Relaxed structures: La3Au2Ag3

In La3Au2Ag3, one Au atom in 6 was replaced by Li, Cu or Pd. All runs used one cell of 24 atoms, in which the atoms and the lattice relaxed.

La3Au2Ag3 (P31m), relaxed in r2SCAN:
{"group": "P31m", "cell": {"a": 7.594, "c": 4.09}, "sites": [["Ag", "3c", 0, 0.7719, 0.4999], ["Au", "2b", "1/3", "2/3", 0.5001], ["La", "3c", 0, 0.3839, 0]]}

La3Au2Ag3 (P31m), relaxed in PBEsol:
{"group": "P31m", "cell": {"a": 7.446, "c": 4.075}, "sites": [["Ag", "3c", 0, 0.7709, 0.4998], ["Au", "2b", "1/3", "2/3", 0.5002], ["La", "3c", 0, 0.3814, 0]]}

Li substituting for Au in La3Au2Ag3 (P31m), 1 in 6, relaxed in r2SCAN:
{"group": "R3", "cell": {"a": 13.094, "c": 12.413}, "sites": [["Ag", "9b", 0.1445, 0.4054, 0.1728], ["Ag", "9b", 0.1564, 0.4105, 0.4985], ["Ag", "9b", 0.1668, 0.4251, 0.8296], ["Au", "3a", 0, 0, 0.5004], ["Au", "3a", 0, 0, 0.8397], ["Au", "9b", 0.0015, 0.6615, 0.8332], ["La", "9b", 0.0754, 0.8705, 0.6689], ["La", "9b", 0.0808, 0.8728, 0.3387], ["La", "9b", 0.088, 0.871, 0.992], ["Li", "3a", 0, 0, 0.1587]]}

Li substituting for Au in La3Au2Ag3 (P31m), 1 in 6, relaxed in PBEsol:
{"group": "R3", "cell": {"a": 12.835, "c": 12.359}, "sites": [["Ag", "9b", 0.1475, 0.4072, 0.1721], ["Ag", "9b", 0.1563, 0.4105, 0.4987], ["Ag", "9b", 0.1636, 0.4226, 0.83], ["Au", "3a", 0, 0, 0.5007], ["Au", "3a", 0, 0, 0.8389], ["Au", "9b", 0.0018, 0.6623, 0.8332], ["La", "9b", 0.0773, 0.8713, 0.6688], ["La", "9b", 0.0817, 0.8732, 0.3385], ["La", "9b", 0.089, 0.8719, 0.9926], ["Li", "3a", 0, 0, 0.159]]}

Cu substituting for Au in La3Au2Ag3 (P31m), 1 in 6, relaxed in r2SCAN:
{"group": "R3", "cell": {"a": 13.103, "c": 12.25}, "sites": [["Ag", "9b", 0.149, 0.4075, 0.8318], ["Ag", "9b", 0.1501, 0.4081, 0.5006], ["Ag", "9b", 0.1628, 0.4191, 0.1673], ["Au", "3a", 0, 0, 0.1671], ["Au", "3a", 0, 0, 0.8348], ["Au", "9b", 0.0007, 0.6686, 0.8334], ["Cu", "3a", 0, 0, 0.4984], ["La", "9b", 0.0748, 0.8727, 0.6648], ["La", "9b", 0.0776, 0.8734, 0.3341], ["La", "9b", 0.0782, 0.8719, 0.0013]]}

Cu substituting for Au in La3Au2Ag3 (P31m), 1 in 6, relaxed in PBEsol:
{"group": "R3", "cell": {"a": 12.839, "c": 12.216}, "sites": [["Ag", "9b", 0.1504, 0.4084, 0.8318], ["Ag", "9b", 0.1511, 0.4085, 0.5005], ["Ag", "9b", 0.1622, 0.4186, 0.1676], ["Au", "3a", 0, 0, 0.1667], ["Au", "3a", 0, 0, 0.8349], ["Au", "9b", 0.0005, 0.6683, 0.8333], ["Cu", "3a", 0, 0, 0.4985], ["La", "9b", 0.0764, 0.8734, 0.665], ["La", "9b", 0.0793, 0.8743, 0.334], ["La", "9b", 0.0803, 0.8728, 0.0011]]}

Pd substituting for Au in La3Au2Ag3 (P31m), 1 in 6, relaxed in r2SCAN:
{"group": "R3", "cell": {"a": 13.145, "c": 12.207}, "sites": [["Ag", "9b", 0.1511, 0.4085, 0.4991], ["Ag", "9b", 0.1511, 0.4086, 0.832], ["Ag", "9b", 0.1535, 0.4107, 0.1689], ["Au", "3a", 0, 0, 0.164], ["Au", "3a", 0, 0, 0.8358], ["Au", "9b", 0.0006, 0.6671, 0.8333], ["La", "9b", 0.0729, 0.872, 0.6647], ["La", "9b", 0.0741, 0.8732, 0.3354], ["La", "9b", 0.0786, 0.8717, 0.9999], ["Pd", "3a", 0, 0, 0.5002]]}

Pd substituting for Au in La3Au2Ag3 (P31m), 1 in 6, relaxed in PBEsol:
{"group": "R3", "cell": {"a": 12.889, "c": 12.159}, "sites": [["Ag", "9b", 0.1521, 0.4092, 0.4983], ["Ag", "9b", 0.1522, 0.409, 0.1659], ["Ag", "9b", 0.1541, 0.4108, 0.8358], ["Au", "3a", 0, 0, 0.5024], ["Au", "3a", 0, 0, 0.8305], ["Au", "9b", 0.0006, 0.6669, 0.4999], ["La", "9b", 0.0746, 0.8729, 0.3315], ["La", "9b", 0.0762, 0.8744, 0.002], ["La", "9b", 0.0804, 0.8725, 0.6665], ["Pd", "3a", 0, 0, 0.1669]]}
